Ti2RuMoC4 (P2/m)

This crystal was built from Ti2WMoC4 (P2/m; itself made from WTiC2 by substitution) by replacing W by Ru.

Our DFT code relaxed the cell in r2SCAN, with our DFT code's soft PAW datasets, plane waves to 500 eV, Gaussian smearing of 0.1 eV. That geometry also served for the hybrid HSE06 (our DFT code). A copy was also relaxed with PBEsol (our DFT code).

Computing times, on virtual CPUs of a shared AMD EPYC server
Method | k-points | One run
r2SCAN (our DFT code) | 8×12×7 | 75 s on 1 CPU
PBEsol (our DFT code) | 8×12×7 | 49 s on 1 CPU
r2SCAN-L (VASP) | 8×12×7 | not given
LAK (VASP) | 8×12×7 | not given
HSE06 (our DFT code) | 7×10×6 | 53 s on 4 CPUs
One run is the wall time to compute the 8-atom cell from scratch, at fixed geometry with those k-points, plus any analysis of its bands, orbitals and charges, which differs between methods.

A machine-learned potential finds that this structure, once disturbed, distorts and gains at least 22 meV per atom. The formation energy's elemental references include diamond-cubic C. HSE06 tends to make a metal's bands too wide and its moments too large, so a GGA is often nearer to measurement. The density of states is a broadened average over interpolated bands, and can be 20% or more from the value at the Fermi level itself.

{"space_group": "P2/m (No. 10)", "abc_angstrom": [5.22, 3.111, 5.26], "angles": [90, 109.72, 90], "sites": [["C", "2m", 0.2502, 0, 0.7455], ["C", "2n", 0.2505, 0.5, 0.2499], ["Ti", "1g", 0.5, 0, 0.5], ["Ti", "1f", 0, 0.5, 0.5], ["Mo", "1e", 0.5, 0.5, 0], ["Ru", "1a", 0, 0, 0]]}

Property | Method and value
Formation energy (eV/atom) | r2SCAN gives −0.363, PBEsol gives −0.303
Volume per atom (Å³) | r2SCAN gives 10.05, PBEsol gives 9.84
Bulk modulus (GPa) | PBEsol gives 314
Density of states at E_F (states/eV per atom) | r2SCAN gives 0.30, HSE06 gives 0.18, PBEsol gives 0.35
Shear modulus (GPa) | PBEsol gives 188
Debye temperature from elasticity (K) | PBEsol gives 789

It has no band gap in r2SCAN, and the states at the Fermi level are mainly Ti d, Ru d and Mo d. It has none in HSE06 either.

At 0 K, PBEsol finds it unstable, with imaginary vibration at the zone centre (down to 164i cm⁻¹).